Relaxed structures: Ga2AlP3

In Ga2AlP3, every P atom was replaced by As or Sb. Each began in the structure of Ga2AlP3, and the atoms and the lattice relaxed within its symmetry.

Ga2AlAs3 (I-4m2), relaxed in WC (GPAW):
{"group": "I-4m2", "cell": {"a": 4.025, "c": 17.033}, "sites": [["Al", "2a", 0, 0, 0], ["As", "2c", 0, 0.5, 0.25], ["As", "4f", 0, 0.5, 0.5829], ["Ga", "4e", 0, 0, 0.3334]]}

Ga2AlAs3 (I-4m2), relaxed in AM05 (SIESTA):
{"group": "I-4m2", "cell": {"a": 4.041, "c": 17.109}, "sites": [["Al", "2a", 0, 0, 0], ["As", "2c", 0, 0.5, 0.25], ["As", "4f", 0, 0.5, 0.583], ["Ga", "4e", 0, 0, 0.3333]]}

Ga2AlSb3 (I-4m2), relaxed in WC (GPAW):
{"group": "I-4m2", "cell": {"a": 4.337, "c": 18.35}, "sites": [["Al", "2a", 0, 0, 0], ["Ga", "4e", 0, 0, 0.3329], ["Sb", "2c", 0, 0.5, 0.25], ["Sb", "4f", 0, 0.5, 0.5839]]}

Ga2AlSb3 (I-4m2), relaxed in AM05 (SIESTA):
{"group": "I-4m2", "cell": {"a": 4.367, "c": 18.49}, "sites": [["Al", "2a", 0, 0, 0], ["Ga", "4e", 0, 0, 0.333], ["Sb", "2c", 0, 0.5, 0.25], ["Sb", "4f", 0, 0.5, 0.5837]]}

Ga2AlAs3 (I-4m2), held on the lattice of Ga2AlP3, relaxed in r2SCAN (VASP):
{"group": "I-4m2", "cell": {"a": 3.86, "c": 16.357}, "sites": [["Al", "2a", 0, 0, 0], ["As", "2c", 0, 0.5, 0.25], ["As", "4f", 0, 0.5, 0.5832], ["Ga", "4e", 0, 0, 0.3332]]}

Ga2AlAs3 (I-4m2), held on the lattice of Ga2AlP3, relaxed in WC (GPAW):
{"group": "I-4m2", "cell": {"a": 3.877, "c": 16.417}, "sites": [["Al", "2a", 0, 0, 0], ["As", "2c", 0, 0.5, 0.25], ["As", "4f", 0, 0.5, 0.5827], ["Ga", "4e", 0, 0, 0.3334]]}

Ga2AlAs3 (I-4m2), held on the lattice of Ga2AlP3, relaxed in AM05 (SIESTA):
{"group": "I-4m2", "cell": {"a": 3.877, "c": 16.432}, "sites": [["Al", "2a", 0, 0, 0], ["As", "2c", 0, 0.5, 0.25], ["As", "4f", 0, 0.5, 0.5831], ["Ga", "4e", 0, 0, 0.3333]]}
